Relaxed structures: BaCaN4

In BaCaN4, one N atom in 16 (site 2 of 2) was replaced by C or O. All runs used one cell of 24 atoms, in which the atoms and the lattice relaxed.

BaCaN4 (C2), relaxed in r2SCAN:
{"group": "C2", "cell": {"a": 6.65, "b": 4.168, "c": 6.93, "beta": 104.24}, "sites": [["Ba", "2a", 0, 0.0101, 0], ["Ca", "2b", 0, 0.5948, 0.5], ["N", "4c", 0.1968, 0.1733, 0.6707], ["N", "4c", 0.2063, 0.4516, 0.2324]]}

BaCaN4 (C2), relaxed in HSE06:
{"group": "C2", "cell": {"a": 6.696, "b": 4.17, "c": 6.91, "beta": 103.46}, "sites": [["Ba", "2a", 0, 0.02, 0], ["Ca", "2b", 0, 0.5826, 0.5], ["N", "4c", 0.198, 0.1698, 0.672], ["N", "4c", 0.2044, 0.4562, 0.2304]]}

C substituting for N (site 2 of 2) in BaCaN4 (C2), 1 in 16, relaxed in r2SCAN:
24
Lattice="6.7122 4.2017 -0.0062 -6.6964 4.1769 -0.0201 -1.6854 4.165 6.7351" pbc="T T T"
Ba 3.295 6.296 -0.013
N 0.978 1.899 1.543
N 0.974 6.091 1.51
C -2.308 4.018 1.63
N 4.37 3.987 1.561
N 1.466 2.812 2.21
N 4.861 4.907 2.206
N 1.504 7.027 2.151
N -1.932 4.925 2.303
Ca 2.501 4.569 3.348
Ca -0.782 2.397 3.389
Ca -4.318 4.531 3.403
Ca -0.686 6.744 3.353
N 0.246 4.918 4.511
N -3.146 6.981 4.476
N 3.528 6.985 4.508
N 0.17 9.054 4.513
N -2.68 6.073 5.131
N -2.685 10.25 5.137
N 0.671 8.123 5.177
N -5.995 8.162 5.152
Ba -1.677 4.224 6.707
Ba 1.638 6.339 6.727
Ba -1.627 8.412 6.677

C substituting for N (site 2 of 2) in BaCaN4 (C2), 1 in 16, relaxed in PBEsol:
24
Lattice="6.626 4.154 -0.0111 -6.6065 4.1233 -0.005 -1.6713 4.1219 6.6782" pbc="T T T"
N 0.971 1.869 1.532
N 4.314 3.933 1.536
N 0.97 6.009 1.505
C -2.292 3.954 1.603
N 1.491 6.945 2.144
N 1.457 2.788 2.192
N 4.803 4.859 2.182
N -1.896 4.868 2.278
Ca 2.472 4.532 3.314
Ca -0.717 6.67 3.333
Ca -0.797 2.397 3.358
Ca -4.244 4.496 3.374
N -3.114 6.908 4.449
N 0.225 4.873 4.474
N 3.474 6.92 4.475
N 0.154 8.959 4.475
N -2.644 5.994 5.103
N 0.652 8.025 5.127
N -5.923 8.06 5.124
N -2.646 10.127 5.117
Ba -1.62 8.308 6.64
Ba -1.66 4.172 6.661
Ba 1.618 6.259 6.665
Ba 1.6 10.336 6.659

C substituting for N (site 2 of 2) in BaCaN4 (C2), 1 in 16, relaxed in HSE06:
24
Lattice="6.795 4.1834 0.0118 -6.8024 4.1959 -0.0919 -1.6755 4.1267 6.7072" pbc="T T T"
Ba 3.316 2.203 0.026
Ba 3.25 6.319 -0.011
N 0.963 6.108 1.431
N 0.96 1.922 1.484
C -2.307 4.047 1.606
N 4.422 4.001 1.583
N 1.548 7.005 2.084
N 1.468 2.802 2.166
N 4.942 4.87 2.217
N -1.933 4.931 2.287
Ca -0.52 6.684 3.309
Ca -0.673 2.32 3.374
Ca -4.387 4.463 3.395
Ca 2.469 4.505 3.391
N -3.231 6.939 4.423
N 0.273 4.864 4.519
N 3.569 6.918 4.494
N 0.207 8.996 4.471
N -2.74 10.23 5.046
N -2.753 6.065 5.065
N -6.059 8.145 5.108
N 0.713 8.084 5.179
Ba -1.661 4.22 6.621
Ba -1.623 8.411 6.556

O substituting for N (site 2 of 2) in BaCaN4 (C2), 1 in 16, relaxed in r2SCAN:
24
Lattice="6.7559 4.255 0.0272 -6.6547 4.0946 -0.0041 -1.6333 4.1738 6.6815" pbc="T T T"
Ba -6.648 4.138 0.053
Ba -0.028 4.207 0.115
Ba -3.225 6.234 0.063
O -2.404 3.882 1.392
N 4.358 4.057 1.566
N -5.625 5.976 1.608
N 1.129 6.054 1.635
N -1.756 4.852 2.2
N 4.841 5.002 2.191
N 1.508 2.81 2.251
N 1.627 6.975 2.251
Ca -3.945 4.528 3.222
Ca -0.935 2.573 3.266
Ca 2.577 4.607 3.35
Ca -0.897 6.56 3.309
N 0.254 4.964 4.528
N -3.063 6.981 4.525
N 3.627 7.049 4.532
N 0.292 9.122 4.48
N -5.931 8.115 5.121
N 0.748 8.216 5.123
N -2.571 6.063 5.19
N -2.532 10.222 5.177
Ba -4.938 6.242 6.591

O substituting for N (site 2 of 2) in BaCaN4 (C2), 1 in 16, relaxed in PBEsol:
24
Lattice="6.6574 4.1932 0.013 -6.5738 4.0608 -0.0025 -1.6273 4.1196 6.6109" pbc="T T T"
Ba -6.571 4.094 0.044
Ba -0.019 4.155 0.087
Ba -3.206 6.166 0.053
O -2.364 3.847 1.384
N 4.293 3.993 1.538
N -5.568 5.911 1.573
N 1.091 5.976 1.596
N 1.487 2.786 2.209
N -1.749 4.817 2.161
N 4.779 4.937 2.16
N 1.584 6.905 2.212
Ca -0.891 2.535 3.25
Ca -3.935 4.496 3.212
Ca 2.524 4.554 3.311
Ca -0.88 6.497 3.273
N 0.268 9.015 4.434
N 0.22 4.894 4.476
N -3.055 6.897 4.468
N 3.556 6.956 4.463
N -2.564 5.976 5.127
N -5.88 8.006 5.071
N 0.731 8.1 5.078
N -2.53 10.091 5.109
Ba -4.898 6.168 6.538
